Relaxed structures: LiMgPtSn

In LiMgPtSn, every Mg atom was replaced by Al, Cd or In. Each began in the structure of LiMgPtSn, and the atoms and the lattice relaxed within its symmetry.

LiAlPtSn (F-43m), relaxed in WC (ABINIT):
{"group": "F-43m", "cell": {"a": 6.37}, "sites": [["Al", "4b", 0, 0, 0.5], ["Li", "4c", 0.25, 0.25, 0.25], ["Pt", "4d", 0.25, 0.25, 0.75], ["Sn", "4a", 0, 0, 0]]}

LiCdPtSn (F-43m), relaxed in WC (ABINIT):
{"group": "F-43m", "cell": {"a": 6.52}, "sites": [["Cd", "4b", 0, 0, 0.5], ["Li", "4c", 0.25, 0.25, 0.25], ["Pt", "4d", 0.25, 0.25, 0.75], ["Sn", "4a", 0, 0, 0]]}

LiInPtSn (F-43m), unstable to distortion according to a learned potential, relaxed in WC (ABINIT):
{"group": "F-43m", "cell": {"a": 6.6}, "sites": [["In", "4b", 0, 0, 0.5], ["Li", "4c", 0.25, 0.25, 0.25], ["Pt", "4d", 0.25, 0.25, 0.75], ["Sn", "4a", 0, 0, 0]]}

LiInPtSn (F-43m), unstable to distortion according to a learned potential, relaxed in r2SCAN (GPAW):
{"group": "F-43m", "cell": {"a": 6.619}, "sites": [["In", "4b", 0, 0, 0.5], ["Li", "4c", 0.25, 0.25, 0.25], ["Pt", "4d", 0.25, 0.25, 0.75], ["Sn", "4a", 0, 0, 0]]}

LiCdPtSn (F-43m), held on the lattice of LiMgPtSn, relaxed in PBEsol (VASP):
{"group": "F-43m", "cell": {"a": 6.415}, "sites": [["Cd", "4b", 0, 0, 0.5], ["Li", "4c", 0.25, 0.25, 0.25], ["Pt", "4d", 0.25, 0.25, 0.75], ["Sn", "4a", 0, 0, 0]]}

LiCdPtSn (F-43m), held on the lattice of LiMgPtSn, relaxed in WC (ABINIT):
{"group": "F-43m", "cell": {"a": 6.432}, "sites": [["Cd", "4b", 0, 0, 0.5], ["Li", "4c", 0.25, 0.25, 0.25], ["Pt", "4d", 0.25, 0.25, 0.75], ["Sn", "4a", 0, 0, 0]]}
